Relaxed structures: C8H10N14O4

Biaxial strain was applied to C8H10N14O4 in the (001) plane. Positive strain is tensile. The atoms and the rest of the lattice relaxed, so that the only stress is the imposed one.

C8H10N14O4 (P-1), relaxed in HSE06+D3 (VASP):
{"group": "P-1", "cell": {"a": 5.376, "b": 6.866, "c": 10.477, "alpha": 82.32, "beta": 77.82, "gamma": 72.03}, "sites": [["C", "2i", 0.0333, 0.2326, 0.0178], ["C", "2i", 0.0403, 0.9386, 0.5545], ["C", "2i", 0.3076, 0.835, 0.5093], ["C", "2i", 0.3961, 0.2933, 0.9111], ["H", "2i", 0.0298, 0.5208, 0.2334], ["H", "2i", 0.1668, 0.7819, 0.9598], ["H", "2i", 0.1808, 0.0987, 0.248], ["H", "2i", 0.1872, 0.2683, 0.7092], ["H", "2i", 0.4596, 0.6668, 0.1678], ["N", "2i", 0.0404, 0.3249, 0.785], ["N", "2i", 0.1527, 0.2871, 0.8973], ["N", "2i", 0.1698, 0.0285, 0.3458], ["N", "2i", 0.1951, 0.2078, 0.1002], ["N", "2i", 0.3801, 0.8921, 0.384], ["N", "2i", 0.4254, 0.2442, 0.0327], ["N", "2i", 0.4893, 0.6923, 0.5808], ["O", "2i", 0.2824, 0.3849, 0.4747], ["O", "2i", 0.403, 0.6556, 0.6968]]}

C8H10N14O4 (P-1), relaxed in rVV10 (our DFT code):
{"group": "P-1", "cell": {"a": 5.385, "b": 6.656, "c": 10.441, "alpha": 83.78, "beta": 78.52, "gamma": 72.2}, "sites": [["C", "2i", 0.0317, 0.2346, 0.0156], ["C", "2i", 0.0408, 0.9383, 0.555], ["C", "2i", 0.3101, 0.8323, 0.5112], ["C", "2i", 0.399, 0.2913, 0.9089], ["H", "2i", 0.043, 0.517, 0.233], ["H", "2i", 0.1698, 0.7784, 0.9624], ["H", "2i", 0.1823, 0.0988, 0.2469], ["H", "2i", 0.1909, 0.2744, 0.7028], ["H", "2i", 0.4564, 0.6705, 0.1704], ["N", "2i", 0.0378, 0.3224, 0.7798], ["N", "2i", 0.1532, 0.2857, 0.8943], ["N", "2i", 0.1713, 0.0274, 0.3454], ["N", "2i", 0.1941, 0.2113, 0.0998], ["N", "2i", 0.386, 0.8882, 0.3848], ["N", "2i", 0.4291, 0.245, 0.0319], ["N", "2i", 0.492, 0.6894, 0.5847], ["O", "2i", 0.275, 0.3927, 0.4704], ["O", "2i", 0.4043, 0.6556, 0.7028]]}

C8H10N14O4 (P-1), relaxed in r2SCAN+D3(BJ) (our DFT code):
{"group": "P-1", "cell": {"a": 5.397, "b": 6.642, "c": 10.437, "alpha": 83.24, "beta": 78.06, "gamma": 72.2}, "sites": [["C", "2i", 0.0306, 0.2346, 0.0164], ["C", "2i", 0.0412, 0.9382, 0.5547], ["C", "2i", 0.3089, 0.8347, 0.5096], ["C", "2i", 0.3961, 0.2917, 0.9105], ["H", "2i", 0.0356, 0.5182, 0.2323], ["H", "2i", 0.1692, 0.7786, 0.962], ["H", "2i", 0.1785, 0.1009, 0.2471], ["H", "2i", 0.193, 0.2721, 0.7059], ["H", "2i", 0.459, 0.6703, 0.1685], ["N", "2i", 0.0416, 0.3223, 0.7821], ["N", "2i", 0.1531, 0.286, 0.8958], ["N", "2i", 0.1688, 0.0299, 0.3455], ["N", "2i", 0.19, 0.2111, 0.1002], ["N", "2i", 0.3818, 0.8924, 0.3837], ["N", "2i", 0.423, 0.2451, 0.033], ["N", "2i", 0.4911, 0.6913, 0.5813], ["O", "2i", 0.2804, 0.3874, 0.4746], ["O", "2i", 0.406, 0.6552, 0.6979]]}

C8H10N14O4 (P-1), relaxed in r2SCAN+D4 (our DFT code):
{"group": "P-1", "cell": {"a": 5.405, "b": 6.627, "c": 10.5, "alpha": 82.78, "beta": 77.65, "gamma": 72.31}, "sites": [["C", "2i", 0.0315, 0.2342, 0.0174], ["C", "2i", 0.0414, 0.9383, 0.5544], ["C", "2i", 0.3085, 0.8356, 0.5088], ["C", "2i", 0.3976, 0.2905, 0.9113], ["H", "2i", 0.0299, 0.52, 0.232], ["H", "2i", 0.1685, 0.779, 0.9609], ["H", "2i", 0.1768, 0.1015, 0.2471], ["H", "2i", 0.1975, 0.2688, 0.7083], ["H", "2i", 0.4566, 0.672, 0.1678], ["N", "2i", 0.0456, 0.3203, 0.7837], ["N", "2i", 0.1552, 0.2848, 0.8969], ["N", "2i", 0.1676, 0.0304, 0.3454], ["N", "2i", 0.1895, 0.2111, 0.1007], ["N", "2i", 0.3807, 0.8935, 0.383], ["N", "2i", 0.423, 0.2447, 0.0334], ["N", "2i", 0.4909, 0.6923, 0.5798], ["O", "2i", 0.2808, 0.3853, 0.4763], ["O", "2i", 0.406, 0.6549, 0.6961]]}

C8H10N14O4 (P-1), -2% biaxial strain in the (001) plane, relaxed in HSE06+D3 (VASP):
{"group": "P-1", "cell": {"a": 5.265, "b": 6.723, "c": 10.634, "alpha": 81.29, "beta": 77.95, "gamma": 72.16}, "sites": [["C", "2i", 0.031, 0.2311, 0.0205], ["C", "2i", 0.0418, 0.9384, 0.5547], ["C", "2i", 0.312, 0.8306, 0.5107], ["C", "2i", 0.4041, 0.2883, 0.9146], ["H", "2i", 0.0273, 0.5232, 0.2318], ["H", "2i", 0.1742, 0.7821, 0.9571], ["H", "2i", 0.18, 0.0958, 0.2493], ["H", "2i", 0.1937, 0.2605, 0.716], ["H", "2i", 0.4462, 0.6747, 0.1637], ["N", "2i", 0.043, 0.3193, 0.7892], ["N", "2i", 0.1554, 0.2828, 0.9009], ["N", "2i", 0.1698, 0.0249, 0.3467], ["N", "2i", 0.1949, 0.2072, 0.1023], ["N", "2i", 0.3841, 0.8856, 0.3859], ["N", "2i", 0.4315, 0.2414, 0.0354], ["N", "2i", 0.4966, 0.6863, 0.5835], ["O", "2i", 0.2722, 0.3946, 0.4702], ["O", "2i", 0.4096, 0.6526, 0.6989]]}

C8H10N14O4 (P-1), -2% biaxial strain in the (001) plane, relaxed in rVV10 (our DFT code):
{"group": "P-1", "cell": {"a": 5.277, "b": 6.522, "c": 10.605, "alpha": 82.58, "beta": 78.59, "gamma": 72.2}, "sites": [["C", "2i", 0.0275, 0.233, 0.0185], ["C", "2i", 0.0424, 0.9387, 0.5553], ["C", "2i", 0.315, 0.8281, 0.5129], ["C", "2i", 0.4041, 0.2869, 0.9124], ["H", "2i", 0.0448, 0.5183, 0.2311], ["H", "2i", 0.1788, 0.7789, 0.9593], ["H", "2i", 0.181, 0.0945, 0.248], ["H", "2i", 0.1946, 0.2682, 0.7098], ["H", "2i", 0.4463, 0.6772, 0.1663], ["N", "2i", 0.0374, 0.3177, 0.7844], ["N", "2i", 0.1532, 0.2819, 0.8981], ["N", "2i", 0.1711, 0.0225, 0.3461], ["N", "2i", 0.1924, 0.2104, 0.1019], ["N", "2i", 0.3903, 0.8808, 0.3868], ["N", "2i", 0.4329, 0.2424, 0.0344], ["N", "2i", 0.4999, 0.6846, 0.588], ["O", "2i", 0.264, 0.4015, 0.4651], ["O", "2i", 0.4113, 0.655, 0.7055]]}

C8H10N14O4 (P-1), -2% biaxial strain in the (001) plane, relaxed in r2SCAN+D3(BJ) (our DFT code):
{"group": "P-1", "cell": {"a": 5.287, "b": 6.515, "c": 10.594, "alpha": 82.0, "beta": 78.19, "gamma": 72.17}, "sites": [["C", "2i", 0.0272, 0.233, 0.019], ["C", "2i", 0.043, 0.9384, 0.555], ["C", "2i", 0.3139, 0.8303, 0.5112], ["C", "2i", 0.4022, 0.2868, 0.9135], ["H", "2i", 0.0376, 0.5198, 0.2307], ["H", "2i", 0.1768, 0.0969, 0.248], ["H", "2i", 0.1775, 0.779, 0.9592], ["H", "2i", 0.1965, 0.2659, 0.7125], ["H", "2i", 0.4481, 0.6778, 0.165], ["N", "2i", 0.0413, 0.3176, 0.7864], ["N", "2i", 0.1538, 0.2821, 0.8992], ["N", "2i", 0.168, 0.0252, 0.3461], ["N", "2i", 0.1895, 0.21, 0.102], ["N", "2i", 0.3857, 0.885, 0.3855], ["N", "2i", 0.4281, 0.242, 0.0352], ["N", "2i", 0.4998, 0.6862, 0.5844], ["O", "2i", 0.2688, 0.3964, 0.4696], ["O", "2i", 0.4144, 0.6539, 0.7005]]}

C8H10N14O4 (P-1), -2% biaxial strain in the (001) plane, relaxed in r2SCAN+D4 (our DFT code):
{"group": "P-1", "cell": {"a": 5.295, "b": 6.506, "c": 10.619, "alpha": 81.8, "beta": 77.98, "gamma": 72.25}, "sites": [["C", "2i", 0.0278, 0.2329, 0.0192], ["C", "2i", 0.0432, 0.9383, 0.5547], ["C", "2i", 0.3135, 0.8312, 0.5104], ["C", "2i", 0.4024, 0.2866, 0.9139], ["H", "2i", 0.0341, 0.5209, 0.2309], ["H", "2i", 0.1753, 0.0982, 0.248], ["H", "2i", 0.1767, 0.7792, 0.959], ["H", "2i", 0.1994, 0.2642, 0.7134], ["H", "2i", 0.4475, 0.6781, 0.1646], ["N", "2i", 0.0439, 0.3164, 0.7868], ["N", "2i", 0.1549, 0.2817, 0.8995], ["N", "2i", 0.167, 0.0263, 0.346], ["N", "2i", 0.1888, 0.2105, 0.1021], ["N", "2i", 0.3846, 0.8866, 0.3849], ["N", "2i", 0.4274, 0.2424, 0.0354], ["N", "2i", 0.4995, 0.6871, 0.583], ["O", "2i", 0.2694, 0.3945, 0.4713], ["O", "2i", 0.4146, 0.6534, 0.699]]}

C8H10N14O4 (P-1), -1% biaxial strain in the (001) plane, relaxed in HSE06+D3 (VASP):
{"group": "P-1", "cell": {"a": 5.318, "b": 6.791, "c": 10.563, "alpha": 81.77, "beta": 77.82, "gamma": 72.17}, "sites": [["C", "2i", 0.0327, 0.2317, 0.0191], ["C", "2i", 0.0411, 0.9385, 0.5546], ["C", "2i", 0.3098, 0.8329, 0.5097], ["C", "2i", 0.4012, 0.2907, 0.9129], ["H", "2i", 0.0261, 0.5221, 0.2328], ["H", "2i", 0.17, 0.7822, 0.9585], ["H", "2i", 0.1803, 0.0974, 0.2485], ["H", "2i", 0.192, 0.2638, 0.7128], ["H", "2i", 0.4513, 0.6709, 0.1657], ["N", "2i", 0.0432, 0.322, 0.7871], ["N", "2i", 0.1552, 0.2848, 0.8991], ["N", "2i", 0.1696, 0.0268, 0.3461], ["N", "2i", 0.1953, 0.2074, 0.1012], ["N", "2i", 0.3819, 0.889, 0.3847], ["N", "2i", 0.4291, 0.2428, 0.0342], ["N", "2i", 0.4931, 0.6894, 0.5816], ["O", "2i", 0.2772, 0.3893, 0.4732], ["O", "2i", 0.4069, 0.6539, 0.6974]]}

C8H10N14O4 (P-1), -1% biaxial strain in the (001) plane, relaxed in rVV10 (our DFT code):
{"group": "P-1", "cell": {"a": 5.331, "b": 6.588, "c": 10.523, "alpha": 83.21, "beta": 78.52, "gamma": 72.21}, "sites": [["C", "2i", 0.0294, 0.2338, 0.0171], ["C", "2i", 0.0416, 0.9384, 0.5551], ["C", "2i", 0.3126, 0.8302, 0.5119], ["C", "2i", 0.4013, 0.289, 0.9105], ["H", "2i", 0.0444, 0.5176, 0.2318], ["H", "2i", 0.1746, 0.7787, 0.9607], ["H", "2i", 0.1816, 0.0968, 0.2474], ["H", "2i", 0.1922, 0.2714, 0.7063], ["H", "2i", 0.4516, 0.6739, 0.1686], ["N", "2i", 0.0371, 0.3201, 0.7822], ["N", "2i", 0.1529, 0.2837, 0.8962], ["N", "2i", 0.1712, 0.0252, 0.3457], ["N", "2i", 0.1931, 0.2109, 0.1008], ["N", "2i", 0.3882, 0.8847, 0.3856], ["N", "2i", 0.4309, 0.2436, 0.033], ["N", "2i", 0.4962, 0.6869, 0.5859], ["O", "2i", 0.2693, 0.3972, 0.4684], ["O", "2i", 0.4083, 0.6552, 0.7038]]}

C8H10N14O4 (P-1), -1% biaxial strain in the (001) plane, relaxed in r2SCAN+D3(BJ) (our DFT code):
{"group": "P-1", "cell": {"a": 5.341, "b": 6.581, "c": 10.523, "alpha": 82.52, "beta": 78.04, "gamma": 72.17}, "sites": [["C", "2i", 0.0284, 0.2339, 0.0176], ["C", "2i", 0.0424, 0.9383, 0.5548], ["C", "2i", 0.3117, 0.8327, 0.51], ["C", "2i", 0.3991, 0.2891, 0.9118], ["H", "2i", 0.0361, 0.5185, 0.2318], ["H", "2i", 0.1741, 0.7786, 0.9608], ["H", "2i", 0.1768, 0.0989, 0.2473], ["H", "2i", 0.1947, 0.2691, 0.7092], ["H", "2i", 0.4534, 0.6742, 0.167], ["N", "2i", 0.0414, 0.3204, 0.7842], ["N", "2i", 0.1532, 0.2842, 0.8974], ["N", "2i", 0.1679, 0.0277, 0.3456], ["N", "2i", 0.1891, 0.2105, 0.1009], ["N", "2i", 0.3836, 0.889, 0.3842], ["N", "2i", 0.4252, 0.2433, 0.0339], ["N", "2i", 0.4962, 0.6891, 0.5823], ["O", "2i", 0.2738, 0.3914, 0.4729], ["O", "2i", 0.4114, 0.6546, 0.6987]]}

C8H10N14O4 (P-1), -1% biaxial strain in the (001) plane, relaxed in r2SCAN+D4 (our DFT code):
{"group": "P-1", "cell": {"a": 5.349, "b": 6.572, "c": 10.557, "alpha": 82.29, "beta": 77.8, "gamma": 72.25}, "sites": [["C", "2i", 0.0294, 0.2337, 0.0182], ["C", "2i", 0.0423, 0.9382, 0.5545], ["C", "2i", 0.3111, 0.8335, 0.5094], ["C", "2i", 0.3999, 0.2885, 0.9124], ["H", "2i", 0.0319, 0.5204, 0.2316], ["H", "2i", 0.1728, 0.7789, 0.96], ["H", "2i", 0.176, 0.1002, 0.2475], ["H", "2i", 0.198, 0.2664, 0.7107], ["H", "2i", 0.4521, 0.6751, 0.1664], ["N", "2i", 0.0444, 0.3185, 0.7852], ["N", "2i", 0.1549, 0.2833, 0.8981], ["N", "2i", 0.1673, 0.0287, 0.3457], ["N", "2i", 0.1891, 0.2109, 0.1013], ["N", "2i", 0.3827, 0.8903, 0.3838], ["N", "2i", 0.4251, 0.2435, 0.0343], ["N", "2i", 0.4955, 0.6897, 0.5811], ["O", "2i", 0.2748, 0.3899, 0.4743], ["O", "2i", 0.4108, 0.6541, 0.6973]]}

C8H10N14O4 (P-1), +1% biaxial strain in the (001) plane, relaxed in HSE06+D3 (VASP):
{"group": "P-1", "cell": {"a": 5.425, "b": 6.927, "c": 10.406, "alpha": 82.88, "beta": 77.79, "gamma": 72.18}, "sites": [["C", "2i", 0.0349, 0.233, 0.0165], ["C", "2i", 0.0394, 0.9389, 0.5545], ["C", "2i", 0.3047, 0.837, 0.5087], ["C", "2i", 0.3933, 0.2957, 0.91], ["H", "2i", 0.029, 0.5192, 0.2336], ["H", "2i", 0.163, 0.7822, 0.9612], ["H", "2i", 0.1818, 0.0991, 0.2475], ["H", "2i", 0.1846, 0.2725, 0.7063], ["H", "2i", 0.4647, 0.663, 0.169], ["N", "2i", 0.04, 0.328, 0.7834], ["N", "2i", 0.1522, 0.2892, 0.896], ["N", "2i", 0.17, 0.0295, 0.3454], ["N", "2i", 0.1956, 0.2074, 0.0993], ["N", "2i", 0.3779, 0.8946, 0.3833], ["N", "2i", 0.4232, 0.2452, 0.0319], ["N", "2i", 0.484, 0.695, 0.5798], ["O", "2i", 0.289, 0.3803, 0.4761], ["O", "2i", 0.3972, 0.6566, 0.6959]]}

C8H10N14O4 (P-1), +1% biaxial strain in the (001) plane, relaxed in rVV10 (our DFT code):
{"group": "P-1", "cell": {"a": 5.438, "b": 6.722, "c": 10.347, "alpha": 84.51, "beta": 78.59, "gamma": 72.21}, "sites": [["C", "2i", 0.0334, 0.2349, 0.0137], ["C", "2i", 0.0399, 0.9386, 0.555], ["C", "2i", 0.3075, 0.8344, 0.5109], ["C", "2i", 0.395, 0.2951, 0.9074], ["H", "2i", 0.0444, 0.5144, 0.2335], ["H", "2i", 0.1654, 0.7792, 0.9647], ["H", "2i", 0.1832, 0.099, 0.2463], ["H", "2i", 0.1874, 0.2803, 0.6987], ["H", "2i", 0.4635, 0.6643, 0.1718], ["N", "2i", 0.0366, 0.3266, 0.7772], ["N", "2i", 0.152, 0.2885, 0.8923], ["N", "2i", 0.1716, 0.0284, 0.345], ["N", "2i", 0.1946, 0.2108, 0.0985], ["N", "2i", 0.384, 0.8908, 0.3842], ["N", "2i", 0.4262, 0.2467, 0.0308], ["N", "2i", 0.4874, 0.6923, 0.5841], ["O", "2i", 0.281, 0.3884, 0.4715], ["O", "2i", 0.3994, 0.6575, 0.7025]]}

C8H10N14O4 (P-1), +1% biaxial strain in the (001) plane, relaxed in r2SCAN+D3(BJ) (our DFT code):
{"group": "P-1", "cell": {"a": 5.448, "b": 6.714, "c": 10.37, "alpha": 83.69, "beta": 78.0, "gamma": 72.18}, "sites": [["C", "2i", 0.0312, 0.2353, 0.015], ["C", "2i", 0.0405, 0.9384, 0.5546], ["C", "2i", 0.3066, 0.8369, 0.509], ["C", "2i", 0.3921, 0.2945, 0.9093], ["H", "2i", 0.0356, 0.5164, 0.2332], ["H", "2i", 0.1663, 0.7788, 0.9638], ["H", "2i", 0.1785, 0.1014, 0.2465], ["H", "2i", 0.1905, 0.2763, 0.7029], ["H", "2i", 0.4654, 0.6657, 0.1698], ["N", "2i", 0.0408, 0.3258, 0.7801], ["N", "2i", 0.1516, 0.2885, 0.8942], ["N", "2i", 0.1686, 0.0311, 0.3451], ["N", "2i", 0.1893, 0.2109, 0.0992], ["N", "2i", 0.3797, 0.8951, 0.3829], ["N", "2i", 0.4194, 0.2464, 0.0322], ["N", "2i", 0.4869, 0.6942, 0.5803], ["O", "2i", 0.2858, 0.3828, 0.476], ["O", "2i", 0.4013, 0.6565, 0.697]]}

C8H10N14O4 (P-1), +1% biaxial strain in the (001) plane, relaxed in r2SCAN+D4 (our DFT code):
{"group": "P-1", "cell": {"a": 5.457, "b": 6.704, "c": 10.423, "alpha": 83.35, "beta": 77.63, "gamma": 72.26}, "sites": [["C", "2i", 0.0336, 0.2348, 0.0162], ["C", "2i", 0.0403, 0.9384, 0.5544], ["C", "2i", 0.306, 0.8376, 0.5085], ["C", "2i", 0.3948, 0.2934, 0.9101], ["H", "2i", 0.0286, 0.5187, 0.2327], ["H", "2i", 0.1639, 0.7792, 0.9623], ["H", "2i", 0.1783, 0.1024, 0.2468], ["H", "2i", 0.1958, 0.2723, 0.7053], ["H", "2i", 0.4619, 0.6674, 0.1691], ["N", "2i", 0.0457, 0.3234, 0.7818], ["N", "2i", 0.155, 0.2872, 0.8955], ["N", "2i", 0.1683, 0.0318, 0.3452], ["N", "2i", 0.1904, 0.2112, 0.0999], ["N", "2i", 0.3791, 0.8962, 0.3826], ["N", "2i", 0.4209, 0.2463, 0.0326], ["N", "2i", 0.486, 0.6948, 0.5792], ["O", "2i", 0.287, 0.3815, 0.4772], ["O", "2i", 0.4002, 0.6563, 0.6957]]}

C8H10N14O4 (P-1), +2% biaxial strain in the (001) plane, relaxed in HSE06+D3 (VASP):
{"group": "P-1", "cell": {"a": 5.479, "b": 6.994, "c": 10.312, "alpha": 83.52, "beta": 77.92, "gamma": 72.19}, "sites": [["C", "2i", 0.0362, 0.2335, 0.0148], ["C", "2i", 0.0384, 0.9391, 0.5546], ["C", "2i", 0.302, 0.839, 0.5087], ["C", "2i", 0.3889, 0.2989, 0.9086], ["H", "2i", 0.0313, 0.5175, 0.2342], ["H", "2i", 0.159, 0.7827, 0.9632], ["H", "2i", 0.1807, 0.2774, 0.7024], ["H", "2i", 0.1826, 0.0996, 0.247], ["H", "2i", 0.4722, 0.6579, 0.1704], ["N", "2i", 0.0383, 0.3312, 0.781], ["N", "2i", 0.1506, 0.2915, 0.8941], ["N", "2i", 0.1702, 0.0305, 0.3452], ["N", "2i", 0.1958, 0.2075, 0.0981], ["N", "2i", 0.3758, 0.8969, 0.383], ["N", "2i", 0.42, 0.247, 0.0309], ["N", "2i", 0.479, 0.6979, 0.5797], ["O", "2i", 0.2952, 0.3758, 0.4764], ["O", "2i", 0.3917, 0.6583, 0.6959]]}

C8H10N14O4 (P-1), +2% biaxial strain in the (001) plane, relaxed in rVV10 (our DFT code):
{"group": "P-1", "cell": {"a": 5.492, "b": 6.789, "c": 10.244, "alpha": 85.22, "beta": 78.77, "gamma": 72.21}, "sites": [["C", "2i", 0.0346, 0.2354, 0.0117], ["C", "2i", 0.039, 0.9388, 0.5551], ["C", "2i", 0.3048, 0.8364, 0.5108], ["C", "2i", 0.3905, 0.2984, 0.9059], ["H", "2i", 0.0469, 0.5126, 0.2344], ["H", "2i", 0.1615, 0.7797, 0.9671], ["H", "2i", 0.1836, 0.2859, 0.6944], ["H", "2i", 0.1839, 0.0998, 0.2458], ["H", "2i", 0.4711, 0.6591, 0.1733], ["N", "2i", 0.0349, 0.33, 0.7743], ["N", "2i", 0.1503, 0.2912, 0.8901], ["N", "2i", 0.1717, 0.0298, 0.3448], ["N", "2i", 0.1949, 0.2105, 0.0973], ["N", "2i", 0.3818, 0.8935, 0.384], ["N", "2i", 0.4229, 0.2482, 0.0297], ["N", "2i", 0.4823, 0.6949, 0.5839], ["O", "2i", 0.2874, 0.3842, 0.4719], ["O", "2i", 0.3938, 0.6588, 0.7025]]}

C8H10N14O4 (P-1), +2% biaxial strain in the (001) plane, relaxed in r2SCAN+D3(BJ) (our DFT code):
{"group": "P-1", "cell": {"a": 5.502, "b": 6.78, "c": 10.288, "alpha": 84.26, "beta": 78.08, "gamma": 72.19}, "sites": [["C", "2i", 0.0322, 0.2361, 0.0136], ["C", "2i", 0.0396, 0.9386, 0.5547], ["C", "2i", 0.304, 0.8389, 0.5088], ["C", "2i", 0.3879, 0.2975, 0.908], ["H", "2i", 0.0372, 0.5152, 0.2338], ["H", "2i", 0.1628, 0.7788, 0.9654], ["H", "2i", 0.179, 0.1023, 0.2462], ["H", "2i", 0.1873, 0.2807, 0.6995], ["H", "2i", 0.4723, 0.6613, 0.1711], ["N", "2i", 0.0395, 0.3286, 0.7779], ["N", "2i", 0.1501, 0.2908, 0.8925], ["N", "2i", 0.1687, 0.0324, 0.3449], ["N", "2i", 0.1891, 0.2114, 0.0983], ["N", "2i", 0.3776, 0.8979, 0.3827], ["N", "2i", 0.416, 0.2484, 0.0313], ["N", "2i", 0.4819, 0.6968, 0.58], ["O", "2i", 0.2922, 0.3789, 0.4764], ["O", "2i", 0.3956, 0.6579, 0.6968]]}

C8H10N14O4 (P-1), +2% biaxial strain in the (001) plane, relaxed in r2SCAN+D4 (our DFT code):
{"group": "P-1", "cell": {"a": 5.511, "b": 6.77, "c": 10.339, "alpha": 83.96, "beta": 77.68, "gamma": 72.27}, "sites": [["C", "2i", 0.0351, 0.2352, 0.0147], ["C", "2i", 0.0393, 0.9387, 0.5545], ["C", "2i", 0.3032, 0.8395, 0.5084], ["C", "2i", 0.391, 0.2967, 0.909], ["H", "2i", 0.0297, 0.5173, 0.2333], ["H", "2i", 0.1597, 0.7799, 0.9641], ["H", "2i", 0.1796, 0.1029, 0.2465], ["H", "2i", 0.1933, 0.2769, 0.7018], ["H", "2i", 0.4686, 0.6622, 0.1702], ["N", "2i", 0.0451, 0.3265, 0.7796], ["N", "2i", 0.154, 0.2896, 0.8938], ["N", "2i", 0.1688, 0.0326, 0.345], ["N", "2i", 0.1907, 0.2111, 0.099], ["N", "2i", 0.3772, 0.8984, 0.3824], ["N", "2i", 0.4179, 0.248, 0.0319], ["N", "2i", 0.4806, 0.6975, 0.5792], ["O", "2i", 0.2937, 0.3776, 0.4774], ["O", "2i", 0.3939, 0.6581, 0.6957]]}

C8H10N14O4 (P-1), +2% biaxial strain in the (001) plane, other dimensions held, relaxed in HSE06+D3 (VASP):
{"group": "P-1", "cell": {"a": 5.48, "b": 6.998, "c": 10.5, "alpha": 82.17, "beta": 77.49, "gamma": 72.15}, "sites": [["C", "2i", 0.0381, 0.2335, 0.0175], ["C", "2i", 0.0394, 0.9386, 0.554], ["C", "2i", 0.3024, 0.8387, 0.5081], ["C", "2i", 0.3949, 0.294, 0.9111], ["H", "2i", 0.02, 0.5226, 0.2335], ["H", "2i", 0.1581, 0.7813, 0.9603], ["H", "2i", 0.1794, 0.1015, 0.2489], ["H", "2i", 0.1894, 0.2694, 0.7093], ["H", "2i", 0.4632, 0.666, 0.1679], ["N", "2i", 0.0463, 0.326, 0.7853], ["N", "2i", 0.1561, 0.2881, 0.8972], ["N", "2i", 0.1677, 0.0318, 0.3462], ["N", "2i", 0.1962, 0.2084, 0.0998], ["N", "2i", 0.3741, 0.8977, 0.3834], ["N", "2i", 0.4229, 0.2448, 0.0325], ["N", "2i", 0.4806, 0.6966, 0.5782], ["O", "2i", 0.2945, 0.3763, 0.4776], ["O", "2i", 0.3947, 0.6558, 0.6935]]}

C8H10N14O4 (P-1), +2% biaxial strain in the (001) plane, other dimensions held, relaxed in rVV10 (our DFT code):
{"group": "P-1", "cell": {"a": 5.493, "b": 6.79, "c": 10.448, "alpha": 83.67, "beta": 78.3, "gamma": 72.19}, "sites": [["C", "2i", 0.0325, 0.236, 0.0142], ["C", "2i", 0.0408, 0.9383, 0.5545], ["C", "2i", 0.3058, 0.8365, 0.5095], ["C", "2i", 0.3924, 0.2938, 0.9079], ["H", "2i", 0.0423, 0.5161, 0.2327], ["H", "2i", 0.1648, 0.7776, 0.9643], ["H", "2i", 0.1778, 0.1016, 0.2473], ["H", "2i", 0.1873, 0.2811, 0.7011], ["H", "2i", 0.4664, 0.6669, 0.1714], ["N", "2i", 0.0379, 0.3264, 0.7789], ["N", "2i", 0.1514, 0.2884, 0.8932], ["N", "2i", 0.1673, 0.0312, 0.3454], ["N", "2i", 0.1917, 0.2116, 0.0984], ["N", "2i", 0.3791, 0.8947, 0.3835], ["N", "2i", 0.4223, 0.246, 0.0306], ["N", "2i", 0.486, 0.6942, 0.5812], ["O", "2i", 0.2851, 0.3835, 0.475], ["O", "2i", 0.4009, 0.6561, 0.6988]]}

C8H10N14O4 (P-1), +2% biaxial strain in the (001) plane, other dimensions held, relaxed in r2SCAN+D3(BJ) (our DFT code):
{"group": "P-1", "cell": {"a": 5.503, "b": 6.783, "c": 10.433, "alpha": 83.24, "beta": 77.94, "gamma": 72.16}, "sites": [["C", "2i", 0.0338, 0.236, 0.0155], ["C", "2i", 0.0407, 0.9379, 0.5541], ["C", "2i", 0.3042, 0.8384, 0.5083], ["C", "2i", 0.3923, 0.2933, 0.9103], ["H", "2i", 0.0295, 0.5197, 0.2332], ["H", "2i", 0.1618, 0.7778, 0.9635], ["H", "2i", 0.1757, 0.1044, 0.248], ["H", "2i", 0.1939, 0.2745, 0.7049], ["H", "2i", 0.4659, 0.6681, 0.1686], ["N", "2i", 0.0455, 0.3241, 0.7813], ["N", "2i", 0.1542, 0.2878, 0.8951], ["N", "2i", 0.1659, 0.0339, 0.3459], ["N", "2i", 0.1897, 0.2121, 0.0996], ["N", "2i", 0.3756, 0.8986, 0.383], ["N", "2i", 0.4184, 0.2463, 0.0328], ["N", "2i", 0.4835, 0.6951, 0.5786], ["O", "2i", 0.2915, 0.3793, 0.4777], ["O", "2i", 0.3993, 0.6543, 0.6944]]}

C8H10N14O4 (P-1), +2% biaxial strain in the (001) plane, other dimensions held, relaxed in r2SCAN+D4 (our DFT code):
{"group": "P-1", "cell": {"a": 5.512, "b": 6.773, "c": 10.482, "alpha": 82.83, "beta": 77.6, "gamma": 72.24}, "sites": [["C", "2i", 0.037, 0.2358, 0.0162], ["C", "2i", 0.0405, 0.9379, 0.554], ["C", "2i", 0.3035, 0.8392, 0.508], ["C", "2i", 0.3963, 0.2918, 0.911], ["H", "2i", 0.0186, 0.5225, 0.2343], ["H", "2i", 0.1587, 0.7778, 0.9627], ["H", "2i", 0.1756, 0.1058, 0.2481], ["H", "2i", 0.2013, 0.2684, 0.707], ["H", "2i", 0.4608, 0.6706, 0.1679], ["N", "2i", 0.0524, 0.3212, 0.7823], ["N", "2i", 0.1589, 0.2862, 0.8959], ["N", "2i", 0.1657, 0.0349, 0.3461], ["N", "2i", 0.1911, 0.2126, 0.1002], ["N", "2i", 0.3749, 0.8999, 0.3829], ["N", "2i", 0.4205, 0.246, 0.0334], ["N", "2i", 0.4824, 0.6957, 0.5779], ["O", "2i", 0.2928, 0.3779, 0.4784], ["O", "2i", 0.3979, 0.6539, 0.6934]]}
